Relaxed structures: PbTiCSn

In PbTiCSn, every Ti atom was replaced by Nb, Mo or Ta. Each began in the structure of PbTiCSn, and the atoms and the lattice relaxed within its symmetry.

PbNbCSn (P3m1), held on the lattice of PbTiCSn, relaxed in PBE (GPAW):
{"group": "P3m1", "cell": {"a": 3.503, "c": 8.084}, "sites": [["C", "1b", "1/3", "2/3", 0.8595], ["Nb", "1b", "1/3", "2/3", 0.6121], ["Pb", "1c", "2/3", "1/3", 0.326], ["Sn", "1c", "2/3", "1/3", 0.9524]]}
